Relaxed structures: FeCoNi

The outermost plane of Co on both faces of a (100) film of FeCoNi was replaced by Mn, Rh or Pt. The film has 12 atoms in its cell. They relaxed, at the in-plane lattice that an earlier step gave it.

A (100) film of FeCoNi, about 12 Å thick ({0001} on the underlying hexagonal axes), spin-polarized, relaxed in LDA (VASP):
12
Lattice="2.4063 0 0 0 4.1971 0 0 0 22.8935" pbc="T T F"
Ni 0 1.416 6.493
Co 1.203 3.509 6.552
Fe 0 0.023 8.465
Fe 1.203 2.116 8.455
Ni 0 2.811 10.447
Co 1.203 0.714 10.458
Co 0 1.418 12.436
Ni 1.203 3.518 12.446
Fe 0 0.015 14.439
Fe 1.203 2.109 14.429
Co 0 2.82 16.341
Ni 1.203 0.716 16.4

A (100) film of FeCoNi, about 12 Å thick ({0001} on the underlying hexagonal axes), with Mn for the outermost Co, spin-polarized, relaxed in LDA (VASP) (doubtful):
12
Lattice="2.4063 0 0 0 4.1971 0 0 0 22.909" pbc="T T F"
Ni 0 1.435 6.519
Mn 1.203 3.518 6.626
Fe 0 0.025 8.473
Fe 1.203 2.128 8.461
Ni 0 2.809 10.445
Co 1.203 0.711 10.473
Co 0 1.421 12.436
Ni 1.203 3.52 12.464
Fe 0 0.004 14.448
Fe 1.203 2.107 14.436
Mn 0 2.811 16.283
Ni 1.203 0.697 16.39

A (100) film of FeCoNi, about 12 Å thick ({0001} on the underlying hexagonal axes), with Rh for the outermost Co, spin-polarized, relaxed in LDA (VASP):
12
Lattice="2.4063 0 0 0 4.1971 0 0 0 22.909" pbc="T T F"
Rh 1.203 3.515 6.424
Ni 0 1.416 6.457
Fe 0 0.034 8.485
Fe 1.203 2.1 8.472
Co 1.203 0.712 10.458
Ni 0 2.811 10.454
Co 0 1.42 12.451
Ni 1.203 3.518 12.455
Fe 0 0.032 14.437
Fe 1.203 2.098 14.424
Ni 1.203 0.716 16.452
Rh 0 2.814 16.485

A (100) film of FeCoNi, about 12 Å thick ({0001} on the underlying hexagonal axes), with Pt for the outermost Co, spin-polarized, relaxed in LDA (VASP):
12
Lattice="2.4063 0 0 0 4.1971 0 0 0 22.909" pbc="T T F"
Pt 1.203 3.502 6.314
Ni 0 1.403 6.416
Fe 0 0.028 8.475
Fe 1.203 2.089 8.468
Co 1.203 0.711 10.458
Ni 0 2.809 10.452
Co 0 1.421 12.451
Ni 1.203 3.52 12.457
Fe 0 0.042 14.441
Fe 1.203 2.104 14.434
Ni 1.203 0.729 16.493
Pt 0 2.827 16.595
